Computed properties of TiMo3C4 (P3m1)

TiMo3C4 was derived from TiSi3C4 (P3m1; itself made from SiC by substitution) by replacing Si by Mo.

How was it computed?
We optimised the atoms and lattice with plane-wave LDA in VASP, keeping the symmetry. For comparison we relaxed it with the machine-learned potential PET-OMat-S.

Computing times, on virtual CPUs of a shared server
Method | k-points | One run
LDA (VASP) | 14×14×4 | not given
rSCAN (GPAW) | 14×14×4 | 4.4 min on 4 CPUs
PET-OMat-S | n/a | under 1 s on 1 CPU
One run is the wall time to compute the 8-atom cell from scratch, at fixed geometry with those k-points, plus any analysis of its bands, orbitals and charges, which differs between methods.

The cell's proportions changed by 36% as it relaxed. The density of states is a broadened average over interpolated bands, and can be 20% or more from the value at the Fermi level itself. The formation energy's elemental references include diamond-cubic C.

Where are the atoms?
The crystal is trigonal (P3m1). Its primitive cell in fractional coordinates:
a, b, c = 3.522, 3.522, 8.504 Å; α, β, γ = 90°, 90°, 120°
C 0.6667 0.3333 0.2748
C 0.3333 0.6667 0.7885
C 0 0 0.5294
C 0 0 0.0266
Mo 0.6667 0.3333 0.0313
Mo 0.3333 0.6667 0.5446
Mo 0 0 0.2748
Ti 0 0 0.7779

What is known of its stability?
At 0 K, PET-OMat-S finds no imaginary vibration in a supercell of 32 atoms. In LDA it is unstable against its elements.

What does the calculation predict?
Property | LDA | PET-OMat-S
Formation energy (eV/atom) | 0.052 | 0.009
Volume per atom (Å³) | 11.42 | 12.07
Bulk modulus (GPa) | n/a | 197
Density of states at E_F (states/eV per atom) | 0.48 | n/a

It has no band gap in LDA, and the states at the Fermi level are mainly Mo d.